Computed properties of PbSi2Ge3 (Cm)

The starting structure is that of SiGe (F-43m), with 1/3 of the Si replaced by Pb in one ordered arrangement.

PBEsol: plane-wave DFT (GPAW), gave the structure
PET-OMat-S: machine-learned potential, relaxed for itself

Computing times, on virtual CPUs of a shared server
Method | k-points | One run
PBEsol (GPAW) | 8×5×8 | 4.4 min on 8 CPUs
r2SCAN (VASP) | 8×5×8 | not given
PET-OMat-S | n/a | under 1 s on 1 CPU
One run is the wall time to compute the 12-atom cell from scratch, at fixed geometry with those k-points, plus any analysis of its bands, orbitals and charges, which differs between methods.

The density of states is a broadened average over interpolated bands, and can be 20% or more from the value at the Fermi level itself.

The crystal is monoclinic (Cm). Its primitive cell in extended XYZ format, in Å:
12
Lattice="0 4.0757 0 -2.3796 0 6.7316 10.6615 -2.0378 -0.0166" pbc="T T T"
Si 7.099 0 0.003
Si 9.426 0 3.278
Si 5.918 2.038 3.358
Si 2.392 0 3.427
Ge 9.284 0 0.902
Ge 6.083 2.038 0.897
Ge 2.397 0 1.061
Ge 8.284 2.038 4.035
Ge 4.754 0 4.236
Ge 1.136 2.038 4.002
Pb 8.274 2.038 6.708
Pb 1.231 2.038 6.677

At 0 K, PET-OMat-S finds no imaginary vibration in a supercell of 24 atoms. In PBEsol it is unstable against its elements.

Property | PBEsol | PET-OMat-S
Formation energy (eV/atom) | 0.178 | 0.187
Bulk modulus (GPa) | n/a | 53
Density of states within 0.4 eV of E_F (states/eV per atom) | 0.12 | n/a